Relaxed structures: W2Mo3S9Se

The amount of N in a sheet of W2Mo3S9Se was varied, by putting it in place of one S atom (site 8 of 9) in cells of 30 and 15 atoms. In each cell the atoms and the in-plane lattice relaxed.

A sheet of W2Mo3S9Se, relaxed in r2SCAN:
15
Lattice="-1.5978 -13.8363 0 3.1956 0 0 0 0 16.3615" pbc="T T F"
S 1.598 -12.005 6.547
S 0 -9.223 6.517
S 1.598 -6.457 6.515
S 0 -3.676 6.555
S 1.598 -0.925 6.609
Mo 1.598 -13.816 8.135
Mo 0 -11.064 8.084
W 1.598 -8.292 8.063
Mo 0 -5.55 8.077
W 1.598 -2.786 8.124
S 1.598 -11.95 9.647
S 0 -9.204 9.618
S 1.598 -6.473 9.624
S 0 -3.731 9.656
Se 1.598 -0.926 9.846

A sheet of W2Mo3S9Se, relaxed in HISS:
15
Lattice="-1.5787 -13.6639 0 3.1574 0 0 0 0 16.3615" pbc="T T F"
S 0 -9.113 6.529
S 1.579 -6.374 6.53
S 1.579 -11.855 6.563
S 0 -3.632 6.566
S 1.579 -0.909 6.619
Mo 1.579 -13.643 8.134
Mo 0 -10.929 8.085
W 1.579 -8.19 8.065
Mo 0 -5.482 8.078
W 1.579 -2.749 8.123
S 1.579 -11.802 9.632
S 0 -9.094 9.609
S 1.579 -6.39 9.611
S 0 -3.686 9.645
Se 1.579 -0.909 9.828

N substituting for S (site 8 of 9) in a sheet of W2Mo3S9Se, 5.56% N, spin-polarized, relaxed in r2SCAN:
30
Lattice="-1.5937 -13.782 0 6.3745 0 0 0 0 16.3615" pbc="T T F"
S 1.594 -6.438 6.328
S 0.002 -9.204 6.525
S 3.186 -9.204 6.525
S 4.781 -6.426 6.512
S 1.594 -11.964 6.605
S 4.78 -11.961 6.608
S -0.001 -3.654 6.589
S 3.188 -3.654 6.589
S 1.593 -0.908 6.665
S 4.782 -0.916 6.676
W 1.594 -8.178 8.026
Mo 0.08 -5.582 8.045
Mo 3.107 -5.581 8.045
Mo 0.003 -11.009 8.13
Mo 3.185 -11.009 8.131
W 4.781 -8.259 8.062
Mo 1.592 -13.761 8.203
Mo 4.782 -13.759 8.204
W 1.593 -2.779 8.163
W 4.781 -2.787 8.167
N 1.594 -6.454 9.01
S 0.025 -9.104 9.626
S 3.162 -9.104 9.626
S 4.781 -6.441 9.594
S 1.594 -11.884 9.706
S 4.781 -11.878 9.706
S 0.017 -3.775 9.672
S 3.17 -3.774 9.672
Se 1.593 -0.936 9.912
Se 4.781 -0.941 9.91

N substituting for S (site 8 of 9) in a sheet of W2Mo3S9Se, 5.56% N, spin-polarized, relaxed in PBEsol:
30
Lattice="-1.5745 -13.6121 0 6.2985 -0.0001 0 0 0 16.3615" pbc="T T F"
S 1.575 -6.357 6.343
S 0.002 -9.096 6.52
S 3.148 -9.096 6.52
S 4.724 -6.344 6.512
S 1.575 -11.816 6.596
S 4.724 -11.814 6.599
S 0 -3.611 6.579
S 3.15 -3.61 6.579
S 1.574 -0.892 6.65
S 4.725 -0.9 6.659
W 1.575 -8.089 8.035
Mo 0.002 -10.876 8.129
Mo 3.147 -10.876 8.129
W 4.724 -8.162 8.066
Mo 0.072 -5.505 8.052
Mo 3.077 -5.505 8.052
Mo 1.574 -13.592 8.194
Mo 4.725 -13.59 8.196
W 1.574 -2.741 8.159
W 4.724 -2.75 8.163
N 1.575 -6.369 9.021
S 0.023 -9.005 9.637
S 3.127 -9.004 9.637
S 4.724 -6.357 9.604
S 1.575 -11.742 9.708
S 4.724 -11.737 9.707
S 0.014 -3.721 9.68
S 3.135 -3.72 9.68
Se 1.574 -0.92 9.913
Se 4.724 -0.924 9.911

N substituting for S (site 8 of 9) in a sheet of W2Mo3S9Se, 11.1% N, relaxed in r2SCAN:
15
Lattice="-1.5843 -13.6979 0 3.1686 0 0 0 0 16.3615" pbc="T T F"
S 1.584 -6.392 6.289
S 0 -9.181 6.488
S 1.584 -11.904 6.67
S 0 -3.63 6.65
S 1.584 -0.907 6.763
W 1.584 -8.138 7.967
Mo 0 -5.613 8.022
Mo 0 -10.917 8.171
W 1.584 -2.785 8.247
Mo 1.584 -13.672 8.295
N 1.584 -6.395 8.954
S 0 -8.946 9.607
S 0 -3.835 9.718
S 1.584 -11.761 9.769
Se 1.584 -0.943 10.006

N substituting for S (site 8 of 9) in a sheet of W2Mo3S9Se, 11.1% N, relaxed in PBEsol:
15
Lattice="-1.5651 -13.5261 0 3.1303 0 0 0 0 16.3615" pbc="T T F"
S 1.565 -6.309 6.309
S 0 -9.071 6.482
S 0 -3.585 6.638
S 1.565 -11.754 6.653
S 1.565 -0.889 6.739
W 1.565 -8.048 7.979
Mo 0 -5.531 8.035
Mo 0 -10.785 8.165
W 1.565 -2.744 8.239
Mo 1.565 -13.499 8.281
N 1.565 -6.315 8.976
S 0 -8.855 9.623
S 0 -3.774 9.725
S 1.565 -11.619 9.769
Se 1.565 -0.922 10.002

N substituting for S (site 8 of 9) in a sheet of W2Mo3S9Se, 11.1% N, relaxed in HSE06:
15
Lattice="-1.5701 -13.5778 0 3.1402 0 0 0 0 16.3615" pbc="T T F"
S 1.57 -6.331 6.311
S 0 -9.11 6.48
S 1.57 -11.801 6.666
S 0 -3.602 6.66
S 1.57 -0.893 6.758
W 1.57 -8.078 7.964
Mo 0 -5.566 8.039
Mo 0 -10.826 8.163
Mo 1.57 -13.55 8.287
W 1.57 -2.751 8.251
N 1.57 -6.341 8.957
S 0 -8.881 9.604
S 0 -3.792 9.722
S 1.57 -11.657 9.757
Se 1.57 -0.918 9.997
